Relaxed structures: VCo2Si3

In VCo2Si3, one Co atom in 8 (next to 7 Si and 1 V) was replaced by Ni or Pt. All runs used one cell of 24 atoms, in which the atoms and the lattice relaxed.

VCo2Si3 (R3m), relaxed in HISS+SOC:
{"group": "R3m", "cell": {"a": 3.701, "c": 18.927}, "sites": [["Co", "3a", 0, 0, 0.0007], ["Co", "3a", 0, 0, 0.4994], ["Si", "3a", 0, 0, 0.1243], ["Si", "3a", 0, 0, 0.6224], ["Si", "3a", 0, 0, 0.8795], ["V", "3a", 0, 0, 0.3737]]}

VCo2Si3 (R3m), relaxed in HSE06:
{"group": "R3m", "cell": {"a": 3.72, "c": 19.034}, "sites": [["Co", "3a", 0, 0, 0.5004], ["Co", "3a", 0, 0, 0.9994], ["Si", "3a", 0, 0, 0.1207], ["Si", "3a", 0, 0, 0.3771], ["Si", "3a", 0, 0, 0.8761], ["V", "3a", 0, 0, 0.6263]]}

Ni substituting for Co (next to 7 Si and 1 V) in VCo2Si3 (R3m), 1 in 8, relaxed in r2SCAN:
{"group": "R3m", "cell": {"a": 7.503, "c": 19.023}, "sites": [["Co", "3a", 0, 0, 0.5005], ["Co", "9b", 0.0009, 0.5004, 0.5002], ["Co", "9b", 0.1667, 0.3334, 0.3331], ["Ni", "3a", 0, 0, 0.0007], ["Si", "3a", 0, 0, 0.1245], ["Si", "3a", 0, 0, 0.3784], ["Si", "3a", 0, 0, 0.6243], ["Si", "9b", 0.001, 0.5005, 0.1232], ["Si", "9b", 0.0038, 0.5019, 0.3784], ["Si", "9b", 0.1683, 0.3365, 0.9575], ["V", "3a", 0, 0, 0.8725], ["V", "9b", 0.1672, 0.3344, 0.2072]]}

Ni substituting for Co (next to 7 Si and 1 V) in VCo2Si3 (R3m), 1 in 8, relaxed in PBEsol:
{"group": "R3m", "cell": {"a": 7.486, "c": 19.003}, "sites": [["Co", "3a", 0, 0, 0.5006], ["Co", "9b", 0.0008, 0.5004, 0.5003], ["Co", "9b", 0.1667, 0.3334, 0.3333], ["Ni", "3a", 0, 0, 0.0008], ["Si", "3a", 0, 0, 0.1249], ["Si", "3a", 0, 0, 0.3783], ["Si", "3a", 0, 0, 0.6237], ["Si", "9b", 0.001, 0.5005, 0.1236], ["Si", "9b", 0.0039, 0.5019, 0.3784], ["Si", "9b", 0.1682, 0.3365, 0.9569], ["V", "3a", 0, 0, 0.8726], ["V", "9b", 0.1671, 0.3343, 0.2072]]}

Ni substituting for Co (next to 7 Si and 1 V) in VCo2Si3 (R3m), 1 in 8, relaxed in HISS+SOC:
{"group": "R3m", "cell": {"a": 7.422, "c": 18.88}, "sites": [["Co", "3a", 0, 0, 0.001], ["Co", "9b", 0.0013, 0.5006, 0.0005], ["Co", "9b", 0.1667, 0.3335, 0.8327], ["Ni", "3a", 0, 0, 0.5003], ["Si", "3a", 0, 0, 0.1246], ["Si", "3a", 0, 0, 0.6242], ["Si", "3a", 0, 0, 0.8789], ["Si", "9b", 0.0014, 0.5007, 0.6227], ["Si", "9b", 0.0043, 0.5022, 0.8791], ["Si", "9b", 0.1687, 0.3374, 0.4577], ["V", "3a", 0, 0, 0.3719], ["V", "9b", 0.1673, 0.3346, 0.7071]]}

Ni substituting for Co (next to 7 Si and 1 V) in VCo2Si3 (R3m), 1 in 8, relaxed in HSE06:
{"group": "R3m", "cell": {"a": 7.46, "c": 18.976}, "sites": [["Co", "3a", 0, 0, 0.5009], ["Co", "9b", 0.0011, 0.5006, 0.5004], ["Co", "9b", 0.1667, 0.3334, 0.3329], ["Ni", "3a", 0, 0, 0.0005], ["Si", "3a", 0, 0, 0.1246], ["Si", "3a", 0, 0, 0.3788], ["Si", "3a", 0, 0, 0.6242], ["Si", "9b", 0.0013, 0.5007, 0.1232], ["Si", "9b", 0.0043, 0.5021, 0.3789], ["Si", "9b", 0.1685, 0.3371, 0.9574], ["V", "3a", 0, 0, 0.8719], ["V", "9b", 0.1673, 0.3346, 0.207]]}

Pt substituting for Co (next to 7 Si and 1 V) in VCo2Si3 (R3m), 1 in 8, relaxed in r2SCAN:
{"group": "R3m", "cell": {"a": 7.559, "c": 19.22}, "sites": [["Co", "3a", 0, 0, 0.0007], ["Co", "9b", 0, 0.5, 0.4996], ["Co", "9b", 0.0028, 0.5014, 0.0001], ["Pt", "3a", 0, 0, 0.5014], ["Si", "3a", 0, 0, 0.1241], ["Si", "3a", 0, 0, 0.6296], ["Si", "3a", 0, 0, 0.878], ["Si", "9b", 0.0036, 0.5018, 0.6234], ["Si", "9b", 0.0194, 0.5097, 0.8805], ["Si", "9b", 0.1755, 0.351, 0.4551], ["V", "3a", 0, 0, 0.3693], ["V", "9b", 0.1686, 0.3372, 0.707]]}

Pt substituting for Co (next to 7 Si and 1 V) in VCo2Si3 (R3m), 1 in 8, relaxed in PBEsol:
{"group": "R3m", "cell": {"a": 7.542, "c": 19.19}, "sites": [["Co", "3a", 0, 0, 0.4992], ["Co", "9b", 0.1668, 0.3335, 0.3337], ["Co", "9b", 0.1681, 0.3361, 0.8332], ["Pt", "3a", 0, 0, 0.9985], ["Si", "3a", 0, 0, 0.3765], ["Si", "3a", 0, 0, 0.6219], ["Si", "3a", 0, 0, 0.87], ["Si", "9b", 0.0174, 0.5087, 0.3787], ["Si", "9b", 0.1685, 0.337, 0.2094], ["Si", "9b", 0.1763, 0.3526, 0.9531], ["V", "3a", 0, 0, 0.1306], ["V", "9b", 0.0035, 0.5018, 0.1263]]}

Pt substituting for Co (next to 7 Si and 1 V) in VCo2Si3 (R3m), 1 in 8, relaxed in HISS+SOC:
{"group": "R3m", "cell": {"a": 7.483, "c": 19.051}, "sites": [["Co", "3a", 0, 0, 0.501], ["Co", "9b", 0.0026, 0.5013, 0.5005], ["Co", "9b", 0.1668, 0.3336, 0.3324], ["Pt", "3a", 0, 0, 0.0008], ["Si", "3a", 0, 0, 0.1291], ["Si", "3a", 0, 0, 0.3782], ["Si", "3a", 0, 0, 0.6242], ["Si", "9b", 0.0041, 0.5021, 0.1231], ["Si", "9b", 0.0198, 0.5099, 0.381], ["Si", "9b", 0.1762, 0.3524, 0.9554], ["V", "3a", 0, 0, 0.8691], ["V", "9b", 0.1687, 0.3373, 0.2069]]}

Pt substituting for Co (next to 7 Si and 1 V) in VCo2Si3 (R3m), 1 in 8, relaxed in HSE06:
{"group": "R3m", "cell": {"a": 7.518, "c": 19.17}, "sites": [["Co", "3a", 0, 0, 0.499], ["Co", "9b", 0.0001, 0.5, 0.0007], ["Co", "9b", 0.1681, 0.3362, 0.833], ["Pt", "3a", 0, 0, 0.9989], ["Si", "3a", 0, 0, 0.3762], ["Si", "3a", 0, 0, 0.6218], ["Si", "3a", 0, 0, 0.8706], ["Si", "9b", 0.0187, 0.5094, 0.3784], ["Si", "9b", 0.1687, 0.3374, 0.2099], ["Si", "9b", 0.1766, 0.3532, 0.9525], ["V", "3a", 0, 0, 0.131], ["V", "9b", 0.004, 0.502, 0.1265]]}
